Relaxed structures: Cd6Se5Te

Biaxial strain was applied to Cd6Se5Te in the (100) plane. Positive strain is tensile. Indices refer to the conventional cell of the ordered crystal (Cm). On the hexagonal axes of the simpler crystal in which Se and Te aren't told apart, (100) is of the type {10-10}. The atoms and the rest of the lattice relaxed, so that the only stress is the imposed one.

Cd6Se5Te (Cm), -1.6% biaxial strain in the (100) plane, relaxed in LDA (VASP):
{"group": "Cm", "cell": {"a": 22.762, "b": 4.241, "c": 6.927, "beta": 90.07}, "sites": [["Cd", "2a", 0.0618, 0.5, 0.9952], ["Cd", "2a", 0.1114, 0, 0.4985], ["Cd", "2a", 0.2226, 0, 0.9959], ["Cd", "2a", 0.2764, 0.5, 0.4991], ["Cd", "2a", 0.3831, 0.5, 0.9972], ["Cd", "2a", 0.4444, 0, 0.5238], ["Se", "2a", 0.0557, 0.5, 0.6205], ["Se", "2a", 0.1153, 0, 0.1222], ["Se", "2a", 0.2205, 0, 0.6198], ["Se", "2a", 0.2762, 0.5, 0.1227], ["Se", "2a", 0.3849, 0.5, 0.6232], ["Te", "2a", 0.4477, 0, 0.1268]]}

Cd6Se5Te (Cm), -0.8% biaxial strain in the (100) plane, relaxed in LDA (VASP):
{"group": "Cm", "cell": {"a": 22.553, "b": 4.275, "c": 6.983, "beta": 90.05}, "sites": [["Cd", "2a", 0.0615, 0.5, 0.9944], ["Cd", "2a", 0.1117, 0, 0.4974], ["Cd", "2a", 0.2224, 0, 0.9949], ["Cd", "2a", 0.2767, 0.5, 0.4978], ["Cd", "2a", 0.3829, 0.5, 0.9962], ["Cd", "2a", 0.4446, 0, 0.5227], ["Se", "2a", 0.0568, 0.5, 0.6215], ["Se", "2a", 0.1142, 0, 0.1231], ["Se", "2a", 0.2216, 0, 0.6207], ["Se", "2a", 0.2751, 0.5, 0.1236], ["Se", "2a", 0.3859, 0.5, 0.6245], ["Te", "2a", 0.4466, 0, 0.1279]]}

Cd6Se5Te (Cm), +0.8% biaxial strain in the (100) plane, relaxed in LDA (VASP):
{"group": "Cm", "cell": {"a": 22.145, "b": 4.344, "c": 7.096, "beta": 90.0}, "sites": [["Cd", "2a", 0.0612, 0.5, 0.9932], ["Cd", "2a", 0.1121, 0, 0.4954], ["Cd", "2a", 0.2221, 0, 0.9929], ["Cd", "2a", 0.2771, 0.5, 0.4953], ["Cd", "2a", 0.3826, 0.5, 0.9942], ["Cd", "2a", 0.445, 0, 0.5213], ["Se", "2a", 0.0589, 0.5, 0.6237], ["Se", "2a", 0.1122, 0, 0.1246], ["Se", "2a", 0.2236, 0, 0.6223], ["Se", "2a", 0.273, 0.5, 0.1249], ["Se", "2a", 0.3877, 0.5, 0.6268], ["Te", "2a", 0.4445, 0, 0.1304]]}

Cd6Se5Te (Cm), +1.6% biaxial strain in the (100) plane, relaxed in LDA (VASP):
{"group": "Cm", "cell": {"a": 21.944, "b": 4.379, "c": 7.152, "beta": 90.02}, "sites": [["Cd", "2a", 0.061, 0.5, 0.0074], ["Cd", "2a", 0.1123, 0, 0.5055], ["Cd", "2a", 0.222, 0, 0.008], ["Cd", "2a", 0.2772, 0.5, 0.5059], ["Cd", "2a", 0.3825, 0.5, 0.0068], ["Cd", "2a", 0.4452, 0, 0.4794], ["Se", "2a", 0.0599, 0.5, 0.3753], ["Se", "2a", 0.1113, 0, 0.8747], ["Se", "2a", 0.2246, 0, 0.377], ["Se", "2a", 0.272, 0.5, 0.8746], ["Se", "2a", 0.3886, 0.5, 0.3721], ["Te", "2a", 0.4435, 0, 0.8685]]}

Cd6Se5Te (Cm), +1.6% biaxial strain in the (100) plane, other dimensions held, relaxed in LDA (VASP):
{"group": "Cm", "cell": {"a": 22.348, "b": 4.379, "c": 7.152, "beta": 90.03}, "sites": [["Cd", "2a", 0.0612, 0.5, 0.9934], ["Cd", "2a", 0.112, 0, 0.4958], ["Cd", "2a", 0.2222, 0, 0.9937], ["Cd", "2a", 0.2769, 0.5, 0.4955], ["Cd", "2a", 0.3828, 0.5, 0.9941], ["Cd", "2a", 0.4448, 0, 0.5206], ["Se", "2a", 0.0586, 0.5, 0.6237], ["Se", "2a", 0.1124, 0, 0.1245], ["Se", "2a", 0.2234, 0, 0.6225], ["Se", "2a", 0.2734, 0.5, 0.1245], ["Se", "2a", 0.3876, 0.5, 0.6267], ["Te", "2a", 0.4446, 0, 0.1297]]}
